Relaxed structures: Sc2Te3

Films of Sc2Te3 with (010) faces were cut to different thicknesses. Each has the bulk's composition, and bare surfaces. The in-plane lattice was held at the bulk's, and all atoms relaxed.

Sc2Te3 (P21/m), relaxed in HSE06:
{"group": "P2_1/m", "cell": {"a": 7.256, "b": 4.129, "c": 10.43, "beta": 103.06}, "sites": [["Sc", "2e", 0.1299, 0.75, 0.1469], ["Sc", "2e", 0.2719, 0.75, 0.5113], ["Te", "2e", 0.0354, 0.25, 0.3418], ["Te", "2e", 0.2493, 0.25, 0.9987], ["Te", "2e", 0.4814, 0.25, 0.673]]}

The (010) surface of Sc2Te3 (P21/m), 4.1 Å film, relaxed in HSE06:
10
Lattice="10.4299 -0.0112 0 -1.6324 7.0698 0 0 0 15.0277" pbc="T T F"
Te 6.521 0.002 5.839
Te -0.841 5.729 6.105
Te 2.945 2.812 6.178
Sc 7.237 6.314 7.37
Sc 5.202 1.843 7.53
Sc 3.595 5.215 7.497
Sc 1.561 0.745 7.658
Te 5.853 4.247 8.85
Te 9.638 1.329 8.922
Te 2.277 7.057 9.188

The (010) surface of Sc2Te3 (P21/m), 4.1 Å film, relaxed in PBEsol:
10
Lattice="10.2395 0.0008 0 -1.5946 6.9247 0 0 0 15.0277" pbc="T T F"
Te 4.716 6.837 5.749
Te 2.946 2.654 6.193
Te -0.583 5.406 6.482
Sc 7.093 6.155 7.225
Sc 3.383 5.106 7.477
Sc 5.262 1.819 7.551
Sc 1.552 0.77 7.802
Te 9.228 1.519 8.546
Te 5.699 4.271 8.835
Te 3.929 0.089 9.279

The (010) surface of Sc2Te3 (P21/m), 4.1 Å film, relaxed in r2SCAN:
10
Lattice="10.4614 -0.005 0 -1.6331 7.0766 0 0 0 15.0277" pbc="T T F"
Te 6.534 0.005 5.831
Te -0.828 5.707 6.143
Te 2.943 2.816 6.193
Sc 7.255 6.33 7.357
Sc 5.218 1.847 7.529
Sc 3.611 5.224 7.498
Sc 1.574 0.742 7.671
Te 5.885 4.256 8.835
Te 9.656 1.365 8.885
Te 2.294 7.066 9.196

The (010) surface of Sc2Te3 (P21/m), 6.1 Å film, relaxed in HSE06:
15
Lattice="10.4299 -0.0112 0 -1.6324 7.0698 0 0 0 17.0554" pbc="T T F"
Te 2.999 3.278 5.997
Te 8.961 5.837 6.245
Te 5.136 6.572 6.456
Sc 1.279 1.136 6.749
Sc 5.052 1.62 6.805
Te 9.89 2.186 8.528
Te 6.354 3.391 8.528
Sc 3.89 4.98 8.528
Sc 7.351 6.47 8.528
Te 1.721 7.054 8.528
Sc 1.279 1.136 10.306
Sc 5.052 1.62 10.25
Te 5.136 6.572 10.6
Te 8.961 5.837 10.811
Te 2.999 3.278 11.059

The (010) surface of Sc2Te3 (P21/m), 6.1 Å film, relaxed in PBEsol:
15
Lattice="10.2395 0.0008 0 -1.5946 6.9247 0 0 0 17.0554" pbc="T T F"
Te 2.919 3.29 6.054
Te 8.84 5.65 6.287
Te 5.091 6.452 6.453
Sc 1.235 1.13 6.76
Sc 4.946 1.6 6.825
Te 9.661 2.166 8.528
Te 6.3 3.322 8.528
Sc 3.838 4.904 8.528
Sc 7.222 6.288 8.528
Te 1.656 6.892 8.528
Sc 4.946 1.6 10.23
Sc 1.235 1.13 10.296
Te 5.091 6.452 10.602
Te 8.84 5.65 10.768
Te 2.919 3.29 11.001

The (010) surface of Sc2Te3 (P21/m), 6.1 Å film, relaxed in r2SCAN:
15
Lattice="10.4614 -0.005 0 -1.6331 7.0766 0 0 0 17.0554" pbc="T T F"
Te 2.99 3.292 5.998
Te 9.011 5.825 6.245
Te 5.164 6.607 6.449
Sc 1.286 1.135 6.743
Sc 5.056 1.635 6.798
Te 9.915 2.164 8.528
Te 6.366 3.397 8.528
Sc 3.917 5.022 8.528
Sc 7.39 6.442 8.528
Te 1.726 7.069 8.528
Sc 1.286 1.135 10.312
Sc 5.056 1.635 10.258
Te 5.164 6.607 10.606
Te 9.011 5.825 10.811
Te 2.99 3.292 11.057

The (010) surface of Sc2Te3 (P21/m), 8.1 Å film, relaxed in HSE06:
20
Lattice="10.4299 -0.0112 0 -1.6324 7.0698 0 0 0 19.0831" pbc="T T F"
Te 3.141 3.243 5.926
Te -1.131 5.877 6.042
Te 5.272 6.673 6.306
Sc 1.484 1.136 6.955
Sc 5.158 1.64 6.992
Sc 3.889 5.021 8.167
Sc 7.556 6.202 8.169
Te 3.537 0.143 8.719
Te 9.955 1.81 8.731
Te 6.296 3.472 8.717
Te 2.501 3.586 10.366
Te -1.158 5.249 10.352
Te 5.261 6.915 10.364
Sc 1.241 0.856 10.914
Sc 4.908 2.038 10.916
Sc 3.64 5.419 12.091
Sc 7.314 5.923 12.128
Te 3.526 0.385 12.777
Te 9.929 1.181 13.041
Te 5.656 3.816 13.157

The (010) surface of Sc2Te3 (P21/m), 8.1 Å film, relaxed in PBEsol:
20
Lattice="10.2395 0.0008 0 -1.5946 6.9247 0 0 0 19.0831" pbc="T T F"
Te 3.081 3.259 5.954
Te -1.036 5.698 6.153
Te 5.234 6.564 6.342
Sc 1.432 1.174 6.975
Sc 5.045 1.62 7.011
Sc 3.855 4.946 8.208
Sc 7.427 6.063 8.226
Te 3.433 0.143 8.736
Te 9.712 1.831 8.737
Te 6.24 3.377 8.753
Te 2.405 3.549 10.33
Te -1.067 5.095 10.346
Te 5.212 6.783 10.347
Sc 1.218 0.862 10.857
Sc 4.79 1.979 10.875
Sc 3.6 5.305 12.072
Sc 7.212 5.751 12.108
Te 3.41 0.362 12.741
Te 9.681 1.227 12.93
Te 5.564 3.666 13.13

The (010) surface of Sc2Te3 (P21/m), 8.1 Å film, relaxed in r2SCAN:
20
Lattice="10.4614 -0.005 0 -1.6331 7.0766 0 0 0 19.0831" pbc="T T F"
Te 3.125 3.265 5.928
Te -1.124 5.843 6.062
Te 5.299 6.705 6.312
Sc 1.487 1.126 6.934
Sc 5.156 1.652 6.973
Sc 3.906 5.037 8.161
Sc 7.579 6.203 8.177
Te 3.54 0.142 8.697
Te 9.99 1.815 8.709
Te 6.31 3.471 8.705
Te 2.518 3.601 10.378
Te -1.162 5.256 10.374
Te 5.289 6.929 10.386
Sc 1.249 0.869 10.906
Sc 4.922 2.034 10.922
Sc 3.672 5.419 12.11
Sc 7.341 5.946 12.149
Te 3.529 0.366 12.771
Te 9.953 1.229 13.022
Te 5.703 3.807 13.155

The (010) surface of Sc2Te3 (P21/m), 10.1 Å film, relaxed in HSE06:
25
Lattice="10.4299 -0.0112 0 -1.6324 7.0698 0 0 0 21.1108" pbc="T T F"
Te 3.002 3.288 5.95
Te -1.311 5.79 6.152
Te 5.183 6.663 6.351
Sc 1.358 1.101 6.802
Sc 5.04 1.645 6.858
Sc 3.889 5.026 8.302
Sc 7.402 6.301 8.31
Te 9.869 1.975 8.534
Te 3.418 0.086 8.598
Te 6.313 3.405 8.552
Sc 1.169 1.024 10.555
Sc 4.925 1.866 10.555
Te 2.626 3.614 10.555
Te 9.023 5.464 10.555
Te 5.176 6.672 10.555
Te 3.418 0.086 12.513
Te 9.869 1.975 12.577
Te 6.313 3.405 12.559
Sc 3.889 5.026 12.809
Sc 7.402 6.301 12.801
Sc 1.358 1.101 14.308
Sc 5.04 1.645 14.252
Te 5.183 6.663 14.76
Te -1.311 5.79 14.959
Te 3.002 3.288 15.161

The (010) surface of Sc2Te3 (P21/m), 10.1 Å film, relaxed in PBEsol:
25
Lattice="10.2395 0.0008 0 -1.5946 6.9247 0 0 0 21.1108" pbc="T T F"
Te 2.929 3.302 6.022
Te -1.242 5.606 6.24
Te 5.143 6.551 6.392
Sc 1.306 1.112 6.834
Sc 4.93 1.623 6.903
Sc 3.849 4.954 8.347
Sc 7.278 6.143 8.364
Te 3.311 0.06 8.615
Te 9.648 1.969 8.579
Te 6.249 3.317 8.608
Sc 1.152 0.987 10.555
Sc 4.787 1.828 10.555
Te 2.524 3.586 10.555
Te 8.919 5.278 10.555
Te 5.136 6.569 10.555
Te 3.311 0.06 12.495
Te 9.648 1.969 12.532
Te 6.249 3.317 12.503
Sc 7.278 6.143 12.747
Sc 3.849 4.954 12.764
Sc 4.93 1.623 14.207
Sc 1.306 1.112 14.277
Te 5.143 6.551 14.719
Te -1.242 5.606 14.871
Te 2.929 3.302 15.088

The (010) surface of Sc2Te3 (P21/m), 10.1 Å film, relaxed in r2SCAN:
25
Lattice="10.4614 -0.005 0 -1.6331 7.0766 0 0 0 21.1108" pbc="T T F"
Te 2.997 3.308 5.952
Te -1.299 5.777 6.148
Te 5.21 6.694 6.346
Sc 1.366 1.102 6.788
Sc 5.045 1.656 6.844
Sc 3.908 5.051 8.299
Sc 7.433 6.292 8.3
Te 9.902 1.968 8.526
Te 6.326 3.406 8.547
Te 3.422 0.089 8.583
Sc 1.179 1.027 10.555
Sc 4.936 1.866 10.555
Te 2.637 3.628 10.555
Te 9.061 5.47 10.555
Te 5.208 6.692 10.555
Te 3.422 0.089 12.528
Te 9.902 1.968 12.585
Te 6.326 3.406 12.563
Sc 3.908 5.051 12.812
Sc 7.433 6.292 12.81
Sc 1.366 1.102 14.323
Sc 5.045 1.656 14.267
Te 5.21 6.694 14.765
Te -1.299 5.777 14.963
Te 2.997 3.308 15.159
